Relaxed structures: CdZn4S2Te3

Films of CdZn4S2Te3 with (010) faces were cut to different thicknesses. Each has the bulk's composition, and bare surfaces. Indices refer to the conventional cell of the ordered crystal (Cm). The in-plane lattice was held at the bulk's, and all atoms relaxed.

CdZn4S2Te3 (Cm), relaxed in r2SCAN+D3(BJ)-ATM:
{"group": "Cm", "cell": {"a": 13.749, "b": 4.179, "c": 10.155, "beta": 119.13}, "sites": [["Cd", "2a", 0.0177, 0, 0.5328], ["S", "2a", 0.1168, 0.5, 0.6827], ["S", "2a", 0.196, 0, 0.0379], ["Te", "2a", 0.2891, 0.5, 0.4372], ["Te", "2a", 0.4037, 0, 0.8487], ["Te", "2a", 0.4947, 0.5, 0.2428], ["Zn", "2a", 0.1152, 0.5, 0.9116], ["Zn", "2a", 0.1942, 0, 0.2667], ["Zn", "2a", 0.2908, 0.5, 0.6973], ["Zn", "2a", 0.3818, 0, 0.0923]]}

The (010) surface of CdZn4S2Te3 (Cm), 4.2 Å film, relaxed in HSE06:
20
Lattice="12.6135 -0.0003 0 -2.8343 9.8519 0 0 0 15.0817" pbc="T T F"
Te 8.389 1.709 5.967
Te 3.884 7.238 5.984
Te -1.617 9.44 6.301
S 9.577 5.587 6.577
S 2.463 3.476 6.782
Cd 3.621 9.831 6.922
Zn 8.025 4.003 7.141
Zn 9.216 7.755 7.188
Zn 0.918 1.916 7.435
Zn 2.295 5.692 7.355
Zn 5.808 6.841 7.646
Zn 10.019 0.766 7.727
Zn 4.326 2.829 7.894
Zn 0.301 8.929 7.941
Cd -1.269 4.905 8.16
S 7.353 8.402 8.299
S 4.687 0.662 8.504
Te 6.107 4.514 8.781
Te 11.608 2.312 9.098
Te 0.665 6.635 9.115

The (010) surface of CdZn4S2Te3 (Cm), 4.2 Å film, relaxed in PBEsol:
20
Lattice="12.4507 0 0 -2.7974 9.7274 0 0 0 15.0817" pbc="T T F"
Te 8.28 1.685 5.985
Te 3.837 7.15 5.993
Te -1.597 9.318 6.298
S 9.442 5.526 6.535
S 2.437 3.426 6.747
Cd 3.569 9.708 6.971
Zn 7.925 3.958 7.153
Zn 9.092 7.659 7.2
Zn 0.912 1.891 7.437
Zn 2.271 5.611 7.355
Zn 5.739 6.755 7.645
Zn 9.895 0.747 7.727
Zn 4.266 2.795 7.882
Zn 0.301 8.822 7.928
Cd -1.257 4.844 8.11
S 7.263 8.29 8.334
S 4.615 0.662 8.546
Te 6.027 4.455 8.784
Te 11.461 2.287 9.088
Te 0.656 6.549 9.097

The (010) surface of CdZn4S2Te3 (Cm), 4.2 Å film, relaxed in r2SCAN:
20
Lattice="12.5556 -0.0041 0 -2.8242 9.8018 0 0 0 15.0817" pbc="T T F"
Te 8.356 1.704 5.976
Te 3.866 7.191 5.983
Te -1.613 9.39 6.301
S 9.516 5.565 6.56
S 2.447 3.455 6.787
Cd 3.606 9.776 6.951
Zn 7.99 3.986 7.148
Zn 9.168 7.715 7.19
Zn 0.916 1.899 7.444
Zn 2.286 5.658 7.357
Zn 5.782 6.798 7.638
Zn 9.976 0.756 7.725
Zn 4.302 2.816 7.892
Zn 0.3 8.889 7.934
Cd -1.26 4.877 8.131
S 7.313 8.354 8.295
S 4.651 0.666 8.522
Te 6.077 4.487 8.781
Te 11.555 2.288 9.098
Te 0.666 6.607 9.106

The (010) surface of CdZn4S2Te3 (Cm), 6.2 Å film, relaxed in HSE06:
30
Lattice="12.6135 -0.0003 0 -2.8343 9.8519 0 0 0 17.1635" pbc="T T F"
Te 8.521 1.548 6.229
Te 4.258 7.281 6.21
Te -1.494 9.301 6.27
S 9.519 5.652 6.439
S 2.805 3.348 6.555
Cd 6.317 0.001 6.841
Zn 1.054 1.938 6.891
Zn 8.023 4.003 6.861
Zn 2.45 5.57 6.893
Zn 9.099 7.82 7.002
S 4.587 0.611 8.582
Zn 9.631 0.89 8.582
Te 11.767 2.486 8.582
Zn 3.917 2.895 8.582
Te 6.123 4.449 8.582
Cd 10.821 5.147 8.582
Te 0.671 6.484 8.582
Zn 5.488 7.038 8.582
S 7.483 8.418 8.582
Zn -0.165 9.041 8.582
Zn 9.099 7.82 10.162
Cd 6.317 0.001 10.323
Zn 1.054 1.938 10.273
Zn 8.023 4.003 10.302
Zn 2.45 5.57 10.27
S 2.805 3.348 10.608
S 9.519 5.652 10.724
Te 8.521 1.548 10.934
Te -1.494 9.301 10.893
Te 4.258 7.281 10.953

The (010) surface of CdZn4S2Te3 (Cm), 6.2 Å film, relaxed in PBEsol:
30
Lattice="12.4507 0 0 -2.7974 9.7274 0 0 0 17.1635" pbc="T T F"
Te 8.434 1.525 6.245
Te 4.211 7.18 6.228
Te -1.473 9.179 6.288
S 9.398 5.587 6.428
S 2.783 3.302 6.558
Zn 1.054 1.911 6.947
Zn 7.939 3.947 6.91
Zn 2.423 5.494 6.948
Cd 3.452 9.726 6.894
Zn 8.986 7.719 7.051
S 4.508 0.618 8.582
Zn 9.489 0.869 8.582
Te 11.594 2.46 8.582
Zn 3.849 2.872 8.582
Te 6.034 4.395 8.582
Cd 10.642 5.095 8.582
Te 0.64 6.414 8.582
Zn 5.398 6.954 8.582
S 7.364 8.311 8.582
Zn -0.18 8.944 8.582
Zn 8.986 7.719 10.112
Zn 1.054 1.911 10.217
Zn 2.423 5.494 10.216
Zn 7.939 3.947 10.253
Cd 3.452 9.726 10.27
S 2.783 3.302 10.605
S 9.398 5.587 10.736
Te 8.434 1.525 10.919
Te 4.211 7.18 10.936
Te -1.473 9.179 10.875

The (010) surface of CdZn4S2Te3 (Cm), 6.2 Å film, relaxed in r2SCAN:
30
Lattice="12.5556 -0.0041 0 -2.8242 9.8018 0 0 0 17.1635" pbc="T T F"
Te 8.496 1.541 6.234
Te 4.244 7.229 6.216
Te -1.496 9.254 6.277
S 9.458 5.63 6.432
S 2.794 3.329 6.562
Zn 1.062 1.924 6.922
Zn 7.997 3.977 6.885
Zn 2.447 5.535 6.923
Cd 3.47 9.798 6.863
Zn 9.053 7.78 7.028
S 4.546 0.614 8.582
Zn 9.582 0.881 8.582
Te 11.71 2.47 8.582
Zn 3.892 2.883 8.582
Te 6.093 4.417 8.582
Cd 10.75 5.127 8.582
Te 0.665 6.457 8.582
Zn 5.457 6.995 8.582
S 7.434 8.374 8.582
Zn -0.18 9.001 8.582
Zn 9.053 7.78 10.135
Zn 1.062 1.924 10.242
Zn 2.447 5.535 10.24
Zn 7.997 3.977 10.278
Cd 3.47 9.798 10.301
S 2.794 3.329 10.601
S 9.458 5.63 10.732
Te 8.496 1.541 10.93
Te 4.244 7.229 10.948
Te -1.496 9.254 10.886

The (010) surface of CdZn4S2Te3 (Cm), 8.3 Å film, relaxed in HSE06:
40
Lattice="12.6135 -0.0003 0 -2.8343 9.8519 0 0 0 19.2452" pbc="T T F"
Te 4.232 7.297 6.123
Te 8.546 1.534 6.157
Te -1.494 9.313 6.177
S 9.486 5.629 6.409
S 2.818 3.362 6.595
Zn 8.043 3.948 6.934
Cd 6.395 -0.001 6.978
Zn 1.102 1.913 6.967
Zn 2.488 5.584 6.974
Zn 9.187 7.798 7.074
Zn 9.764 0.817 8.394
Cd 10.875 5.076 8.419
Zn 5.61 7.012 8.355
Zn -0.052 9.029 8.375
S 4.618 0.642 8.628
Zn 3.938 2.916 8.575
Te 0.687 6.47 8.622
S 7.568 8.368 8.626
Te 11.843 2.452 8.662
Te 6.169 4.429 8.661
Te 8.41 1.544 10.624
S 2.679 3.443 10.619
S 9.508 5.567 10.617
Te 4.119 7.378 10.583
Te -1.555 9.355 10.584
Zn 8.827 7.842 10.67
Cd 5.985 0.15 10.826
Zn 0.72 2.086 10.89
Zn 7.672 4.103 10.87
Zn 2.04 5.743 10.851
Zn 4.297 2.872 12.171
Zn 10.212 0.658 12.272
Cd -1.329 4.925 12.267
Zn 5.991 6.839 12.279
Zn 0.319 8.874 12.311
S 7.707 8.288 12.651
S 4.597 0.704 12.836
Te -0.658 2.371 13.122
Te 6.23 4.387 13.069
Te 0.822 6.46 13.089

The (010) surface of CdZn4S2Te3 (Cm), 8.3 Å film, relaxed in PBEsol:
40
Lattice="12.4507 0 0 -2.7974 9.7274 0 0 0 19.2452" pbc="T T F"
Te 8.457 1.511 6.194
Te 4.189 7.201 6.153
Te -1.474 9.188 6.205
S 9.354 5.567 6.401
S 2.799 3.311 6.605
Zn 1.104 1.882 7.026
Zn 7.955 3.895 6.991
Zn 2.472 5.504 7.026
Zn 9.072 7.696 7.129
Cd 3.537 9.721 7.059
Zn 9.628 0.801 8.423
Cd 10.709 5.021 8.416
Zn 5.53 6.929 8.375
Zn -0.06 8.923 8.389
Zn 3.873 2.889 8.591
Te 0.67 6.393 8.629
S 4.545 0.644 8.655
Te 11.681 2.424 8.68
Te 6.082 4.374 8.68
S 7.461 8.263 8.65
Te 8.294 1.529 10.616
S 2.634 3.399 10.595
S 9.371 5.507 10.59
Te 4.057 7.288 10.565
Te -1.542 9.238 10.565
Zn 8.699 7.753 10.654
Cd 5.882 0.157 10.829
Zn 2.004 5.664 10.822
Zn 0.703 2.065 10.87
Zn 7.564 4.059 10.856
Zn 4.246 2.832 12.116
Zn 10.096 0.64 12.22
Cd -1.29 4.858 12.186
Zn 5.931 6.746 12.219
Zn 0.331 8.759 12.254
S 7.625 8.175 12.64
S 4.527 0.704 12.844
Te 6.15 4.325 13.04
Te -0.637 2.337 13.092
Te 0.833 6.375 13.051

The (010) surface of CdZn4S2Te3 (Cm), 8.3 Å film, relaxed in r2SCAN:
40
Lattice="12.5556 -0.0041 0 -2.8242 9.8018 0 0 0 19.2452" pbc="T T F"
Te 4.223 7.245 6.132
Te 8.525 1.527 6.175
Te -1.493 9.264 6.189
S 9.418 5.611 6.398
S 2.809 3.338 6.606
Zn 1.11 1.897 6.999
Zn 8.014 3.925 6.958
Zn 2.492 5.546 6.997
Cd 3.554 9.793 7.015
Zn 9.14 7.758 7.098
Zn 9.717 0.811 8.413
Cd 10.805 5.054 8.412
Zn 5.582 6.973 8.364
Zn -0.063 8.985 8.383
S 4.58 0.644 8.639
Zn 3.91 2.905 8.587
Te 0.683 6.439 8.613
S 7.526 8.325 8.634
Te 11.79 2.437 8.668
Te 6.137 4.4 8.663
Te 8.373 1.536 10.632
S 2.66 3.426 10.612
S 9.446 5.543 10.607
Te 4.1 7.339 10.578
Te -1.553 9.303 10.582
Zn 8.776 7.803 10.658
Cd 5.939 0.155 10.833
Zn 2.027 5.713 10.833
Zn 0.716 2.074 10.882
Zn 7.627 4.082 10.862
Zn 4.275 2.859 12.148
Zn 10.182 0.643 12.248
Cd -1.312 4.894 12.231
Zn 5.976 6.796 12.246
Zn 0.324 8.828 12.287
S 7.675 8.237 12.639
S 4.553 0.712 12.847
Te -0.643 2.346 13.113
Te 6.197 4.362 13.056
Te 0.835 6.43 13.071

The (010) surface of CdZn4S2Te3 (Cm), 8.3 Å film, relaxed in r2SCAN+D3(BJ)-ATM:
40
Lattice="12.4987 -0.0035 0 -2.811 9.7584 0 0 0 19.2452" pbc="T T F"
Te 4.211 7.214 6.131
Te 8.494 1.517 6.177
Te -1.483 9.222 6.188
S 9.371 5.588 6.392
S 2.805 3.32 6.604
Zn 1.104 1.889 7.007
Zn 7.975 3.905 6.964
Zn 2.484 5.521 7.002
Cd 3.539 9.75 7.029
Zn 9.097 7.727 7.102
Zn 9.67 0.807 8.418
Cd 10.75 5.034 8.406
Zn 5.556 6.943 8.365
Zn -0.064 8.945 8.383
S 4.559 0.642 8.648
Zn 3.891 2.894 8.59
Te 0.68 6.41 8.615
S 7.491 8.288 8.641
Te 11.735 2.428 8.675
Te 6.108 4.379 8.671
Te 8.335 1.529 10.63
S 2.647 3.411 10.604
S 9.403 5.519 10.597
Te 4.08 7.309 10.57
Te -1.546 9.26 10.574
Zn 8.735 7.771 10.655
Cd 5.906 0.157 10.839
Zn 2.015 5.688 10.827
Zn 0.712 2.066 10.88
Zn 7.59 4.064 10.863
Zn 4.253 2.85 12.143
Zn 10.139 0.641 12.243
Cd -1.305 4.872 12.217
Zn 5.948 6.767 12.239
Zn 0.32 8.786 12.281
S 7.649 8.198 12.641
S 4.527 0.71 12.854
Te -0.633 2.336 13.114
Te 6.171 4.341 13.057
Te 0.839 6.397 13.068
